Relaxed structures: BaLaCuSe3

In BaLaCuSe3, one La atom in 8 was replaced by Ca or Sr. All runs used one cell of 48 atoms, in which the atoms and the lattice relaxed.

BaLaCuSe3 (Pnma), relaxed in r2SCAN:
{"group": "Pnma", "cell": {"a": 11.276, "b": 4.297, "c": 13.941}, "sites": [["Ba", "4c", 0.2183, 0.75, 0.0045], ["Cu", "4c", 0.2358, 0.25, 0.7819], ["La", "4c", 0.0147, 0.25, 0.2645], ["Se", "4c", 0.0528, 0.25, 0.8786], ["Se", "4c", 0.099, 0.75, 0.3963], ["Se", "4c", 0.2413, 0.75, 0.6812]]}

BaLaCuSe3 (Pnma), relaxed in PBEsol:
{"group": "Pnma", "cell": {"a": 11.131, "b": 4.233, "c": 13.65}, "sites": [["Ba", "4c", 0.2158, 0.75, 0.0049], ["Cu", "4c", 0.2367, 0.25, 0.7817], ["La", "4c", 0.0139, 0.25, 0.267], ["Se", "4c", 0.0522, 0.25, 0.8786], ["Se", "4c", 0.0996, 0.75, 0.4003], ["Se", "4c", 0.2434, 0.75, 0.6813]]}

Ca substituting for La in BaLaCuSe3 (Pnma), 1 in 8, relaxed in r2SCAN:
48
Lattice="0 -8.5651 0 11.266 0 -0.0094 -0.0116 4.2826 13.9317" pbc="T T T"
Ba 8.826 -5.365 0.085
Ba 8.826 -1.059 0.085
Se 4.519 -5.351 1.437
Se 4.519 -1.073 1.437
Se 0.585 -5.361 1.698
Se 0.585 -1.063 1.698
Se 8.34 -3.212 2.532
Se 8.357 -7.494 2.563
Cu 2.65 -5.36 3.033
Cu 2.65 -1.064 3.033
La 5.457 -7.494 3.291
La 5.465 -3.212 3.28
Ca 11.091 1.071 3.647
La 11.102 -3.212 3.677
Cu 8.289 -5.355 3.922
Cu 8.289 -1.068 3.922
Se 2.724 -3.212 4.426
Se 2.674 1.071 4.403
Se 6.223 -5.347 5.284
Se 6.223 -1.077 5.284
Se 10.163 -5.372 5.486
Se 10.163 -1.052 5.486
Ba 3.149 -5.365 6.879
Ba 3.149 -1.059 6.879
Ba 8.147 -3.212 6.997
Ba 8.155 1.071 6.981
Se 1.106 -3.212 8.407
Se 1.105 1.071 8.413
Se 5.021 -3.212 8.646
Se 5.023 1.071 8.648
Se 8.538 -5.354 9.483
Se 8.538 -1.07 9.483
Cu 2.969 -3.212 10.006
Cu 2.969 1.071 10.01
La 0.156 -5.353 10.249
La 0.156 -1.07 10.249
La 5.788 -1.07 10.642
La 5.788 3.212 10.642
Cu 8.601 -3.212 10.879
Cu 8.6 1.071 10.881
Se 2.903 -1.072 11.41
Se 2.903 3.214 11.41
Se 10.658 -3.212 12.231
Se 10.656 1.071 12.233
Se 6.749 -3.212 12.481
Se 6.751 1.071 12.485
Ba 2.401 -3.212 13.908
Ba 2.406 1.071 13.894

Ca substituting for La in BaLaCuSe3 (Pnma), 1 in 8, relaxed in PBEsol:
48
Lattice="0 -8.4378 0 11.1225 0 -0.0078 -0.0098 4.2189 13.6311" pbc="T T T"
Ba 8.737 -5.285 0.09
Ba 8.737 -1.044 0.09
Se 4.466 -5.273 1.343
Se 4.466 -1.056 1.343
Se 0.574 -5.281 1.662
Se 0.574 -1.048 1.662
Se 8.277 -7.383 2.516
Se 8.264 -3.164 2.481
Cu 2.639 -5.27 2.96
Cu 2.639 -1.058 2.96
La 5.399 -7.383 3.187
La 5.411 -3.164 3.171
La 10.974 -3.164 3.638
Ca 10.959 1.055 3.602
Cu 8.19 -5.266 3.846
Cu 8.19 -1.063 3.846
Se 2.719 -3.164 4.326
Se 2.661 1.055 4.301
Se 6.135 -5.266 5.175
Se 6.135 -1.063 5.175
Se 10.032 -5.296 5.429
Se 10.032 -1.033 5.429
Ba 3.139 -5.285 6.724
Ba 3.139 -1.044 6.724
Ba 8.014 1.055 6.842
Ba 8.013 -3.164 6.856
Se 1.098 -3.164 8.166
Se 1.096 1.055 8.173
Se 4.966 -3.164 8.458
Se 4.967 1.055 8.46
Se 8.402 -5.275 9.282
Se 8.402 -1.054 9.282
Cu 2.919 -3.164 9.789
Cu 2.919 1.055 9.792
La 0.142 -5.274 9.99
La 0.142 -1.054 9.99
La 5.702 -1.054 10.45
La 5.702 3.164 10.45
Cu 8.479 -3.164 10.647
Cu 8.479 1.055 10.649
Se 2.84 -1.056 11.162
Se 2.84 3.166 11.162
Se 10.529 -3.164 11.97
Se 10.526 1.055 11.972
Se 6.666 -3.164 12.272
Se 6.668 1.055 12.276
Ba 2.352 -3.164 13.599
Ba 2.355 1.055 13.586

Sr substituting for La in BaLaCuSe3 (Pnma), 1 in 8, relaxed in r2SCAN:
48
Lattice="0 -8.5899 0 11.3399 0 -0.0151 -0.0187 4.2949 13.9007" pbc="T T T"
Ba 8.918 -5.376 0.07
Ba 8.918 -1.067 0.07
Se 4.532 -5.365 1.414
Se 4.532 -1.078 1.414
Se 0.611 -5.325 1.672
Se 0.611 -1.117 1.672
Se 8.374 -7.516 2.533
Se 8.388 -3.221 2.516
Cu 2.673 -5.366 3.021
Cu 2.673 -1.076 3.021
La 5.496 -7.516 3.245
La 5.491 -3.221 3.248
La 11.16 -3.221 3.686
Sr 11.176 1.074 3.691
Cu 8.318 -5.36 3.908
Cu 8.318 -1.083 3.908
Se 2.74 -3.221 4.414
Se 2.769 1.074 4.407
Se 6.24 -5.364 5.249
Se 6.24 -1.079 5.249
Se 10.145 -5.32 5.53
Se 10.145 -1.122 5.53
Ba 3.208 -5.376 6.872
Ba 3.208 -1.067 6.872
Ba 8.112 -3.221 7.004
Ba 8.152 1.074 6.971
Se 1.135 -3.221 8.374
Se 1.132 1.074 8.374
Se 5.061 -3.221 8.649
Se 5.067 1.074 8.647
Se 8.583 -5.373 9.477
Se 8.583 -1.07 9.477
Cu 2.989 -3.221 9.979
Cu 2.991 1.074 9.978
La 0.156 -5.369 10.196
La 0.156 -1.074 10.196
La 5.827 -1.073 10.645
La 5.827 3.22 10.645
Cu 8.659 -3.221 10.856
Cu 8.656 1.074 10.859
Se 2.916 -1.078 11.364
Se 2.916 3.226 11.364
Se 10.737 -3.221 12.178
Se 10.735 1.074 12.174
Se 6.811 -3.221 12.464
Se 6.809 1.074 12.47
Ba 2.425 1.074 13.836
Ba 2.394 -3.221 13.868

Sr substituting for La in BaLaCuSe3 (Pnma), 1 in 8, relaxed in PBEsol:
48
Lattice="0 -8.4634 0 11.1993 0 -0.0176 -0.0219 4.2317 13.5821" pbc="T T T"
Ba 8.838 -5.297 0.073
Ba 8.838 -1.051 0.073
Se 4.479 -5.286 1.31
Se 4.479 -1.062 1.31
Se 0.6 -5.248 1.639
Se 0.6 -1.099 1.639
Se 8.309 -7.406 2.484
Se 8.319 -3.174 2.464
Cu 2.665 -5.282 2.942
Cu 2.665 -1.065 2.942
La 5.447 -7.405 3.124
La 5.441 -3.174 3.128
La 11.038 -3.174 3.643
Sr 11.056 1.058 3.653
Cu 8.225 -5.275 3.825
Cu 8.225 -1.073 3.825
Se 2.74 -3.174 4.303
Se 2.768 1.058 4.294
Se 6.153 -5.285 5.125
Se 6.153 -1.063 5.125
Se 10.017 -5.243 5.468
Se 10.017 -1.105 5.468
Ba 3.197 -5.296 6.706
Ba 3.197 -1.051 6.706
Ba 8.01 1.058 6.822
Ba 7.973 -3.174 6.853
Se 1.119 -3.174 8.113
Se 1.118 1.058 8.114
Se 5 -3.174 8.453
Se 5.008 1.058 8.45
Se 8.438 -5.293 9.264
Se 8.438 -1.054 9.264
Cu 2.93 -3.174 9.743
Cu 2.934 1.058 9.742
La 0.131 -5.29 9.916
La 0.131 -1.058 9.916
La 5.733 -1.057 10.445
La 5.733 3.173 10.445
Cu 8.53 -3.174 10.611
Cu 8.528 1.058 10.614
Se 2.841 -1.062 11.096
Se 2.841 3.178 11.096
Se 10.606 -3.174 11.892
Se 10.605 1.058 11.889
Se 6.724 -3.174 12.245
Se 6.724 1.058 12.25
Ba 2.336 -3.174 13.538
Ba 2.365 1.058 13.508
